Relaxed structures: W3MoS2Se6

In W3MoS2Se6, one S atom in 6 (next to 3 Mo) was replaced by Cl, As or I. All runs used one cell of 36 atoms, in which the atoms and the lattice relaxed.

Cl substituting for S (next to 3 Mo) in W3MoS2Se6 (P3m1), 1 in 6, relaxed in PBE+D3(BJ) (VASP):
{"group": "P31m", "cell": {"a": 5.625, "c": 25.213}, "sites": [["Cl", "1a", 0, 0, 0.0611], ["Mo", "3c", 0, 0.6575, 0.1243], ["S", "2b", "1/3", "2/3", 0.0636], ["S", "3c", 0, 0.6669, 0.3082], ["Se", "1a", 0, 0, 0.1903], ["Se", "1a", 0, 0, 0.5565], ["Se", "1a", 0, 0, 0.6914], ["Se", "2b", "1/3", "2/3", 0.1929], ["Se", "2b", "1/3", "2/3", 0.5565], ["Se", "2b", "1/3", "2/3", 0.6914], ["Se", "3c", 0, 0.6662, 0.9458], ["Se", "3c", 0, 0.6666, 0.4369], ["Se", "3c", 0, 0.6667, 0.8109], ["W", "1a", 0, 0, 0.369], ["W", "1a", 0, 0, 0.8784], ["W", "2b", "1/3", "2/3", 0.3689], ["W", "2b", "1/3", "2/3", 0.8783], ["W", "3c", 0, 0.6668, 0.6239]]}

As substituting for S (next to 3 Mo) in W3MoS2Se6 (P3m1), 1 in 6, relaxed in PBE+D3(BJ) (VASP):
{"group": "P31m", "cell": {"a": 5.641, "c": 25.06}, "sites": [["As", "1a", 0, 0, 0.0567], ["Mo", "3c", 0, 0.6609, 0.1225], ["S", "2b", "1/3", "2/3", 0.0627], ["S", "3c", 0, 0.6669, 0.3073], ["Se", "1a", 0, 0, 0.1884], ["Se", "1a", 0, 0, 0.557], ["Se", "1a", 0, 0, 0.6923], ["Se", "2b", "1/3", "2/3", 0.1911], ["Se", "2b", "1/3", "2/3", 0.557], ["Se", "2b", "1/3", "2/3", 0.6923], ["Se", "3c", 0, 0.6663, 0.8127], ["Se", "3c", 0, 0.6666, 0.4362], ["Se", "3c", 0, 0.668, 0.948], ["W", "1a", 0, 0, 0.3681], ["W", "1a", 0, 0, 0.8802], ["W", "2b", "1/3", "2/3", 0.3681], ["W", "2b", "1/3", "2/3", 0.8805], ["W", "3c", 0, 0.6667, 0.6246]]}

I substituting for S (next to 3 Mo) in W3MoS2Se6 (P3m1), 1 in 6, spin-polarized, relaxed in PBE+D3(BJ) (VASP):
{"group": "P31m", "cell": {"a": 5.64, "c": 25.556}, "sites": [["I", "1a", 0, 0, 0.0531], ["Mo", "3c", 0, 0.6519, 0.1298], ["S", "2b", "1/3", "2/3", 0.0695], ["S", "3c", 0, 0.6671, 0.3117], ["Se", "1a", 0, 0, 0.1931], ["Se", "1a", 0, 0, 0.5563], ["Se", "1a", 0, 0, 0.6891], ["Se", "2b", "1/3", "2/3", 0.1978], ["Se", "2b", "1/3", "2/3", 0.5564], ["Se", "2b", "1/3", "2/3", 0.6891], ["Se", "3c", 0, 0.6641, 0.9399], ["Se", "3c", 0, 0.6666, 0.4383], ["Se", "3c", 0, 0.6673, 0.807], ["W", "1a", 0, 0, 0.3715], ["W", "1a", 0, 0, 0.8738], ["W", "2b", "1/3", "2/3", 0.3714], ["W", "2b", "1/3", "2/3", 0.8733], ["W", "3c", 0, 0.6669, 0.6227]]}
